Orthorhombic Ga4Al2P5As from first principles

The starting structure is that of GaP (F-43m), with 1/6 of the P replaced by As and 1/3 of the Ga replaced by Al in one ordered arrangement.

Our DFT code relaxed the cell in PBEsol, with our DFT code's soft PAW datasets, plane waves to 420 eV, Gaussian smearing of 0.02 eV. That geometry also served for G0W0@PBE (VASP). A copy was also relaxed with the machine-learned potential PET-MAD-S 1.6.

Computing times, on virtual CPUs of a shared Intel Xeon (Granite Rapids) server
Method | k-points | One run
PBEsol (our DFT code) | 7×7×2 | 2.5 min on 1 CPU
r2SCAN (our DFT code) | 7×7×2 | 69 s on 1 CPU
HSE06 (our DFT code) | 4×4×1 | 6.9 min on 1 CPU
G0W0@PBE (VASP) | 3×3×1 | not given
PET-MAD-S 1.6 | n/a | under 1 s on 1 CPU
One run is the wall time to compute the 12-atom cell from scratch, at fixed geometry with those k-points, plus any analysis of its bands, orbitals and charges, which differs between methods.

The G0W0@PBE k-mesh misses a band edge, which was reached by a step of 0.40 eV along the PBEsol bands. The formation energy's elemental references include orthorhombic P.

The crystal is orthorhombic (Pmm2). Its primitive cell in extended XYZ format, in Å:
12
Lattice="0 -3.8791 0 -3.8797 0 0 0 0 -16.444" pbc="T T T"
Al 0 0 -16.389
Al 0 0 -5.567
P -1.94 0 -12.328
P 0 -1.94 -9.632
P -1.94 0 -6.927
P -1.94 0 -1.302
P 0 -1.94 -15.032
Ga -1.94 -1.94 -13.678
Ga 0 0 -10.981
Ga -1.94 -1.94 -8.284
Ga -1.94 -1.94 -2.656
As 0 -1.94 -4.11

At 0 K, PBEsol finds no imaginary vibration at the zone centre.

Band gap (eV): PBEsol gives 1.33, G0W0@PBE gives 2.04
Formation energy (eV/atom): PBEsol gives −0.440, PET-MAD-S 1.6 gives −0.572
Volume per atom (Å³): PBEsol gives 20.62, PET-MAD-S 1.6 gives 20.73
Mean static permittivity: PBEsol gives 12.2

In PBEsol the gap is indirect; the valence edge is mainly P p and As p; the conduction edge is mainly Ga p and Al p. The tight-binding model GFN1-xTB disagrees on the volume per atom, giving 22.23 Å³.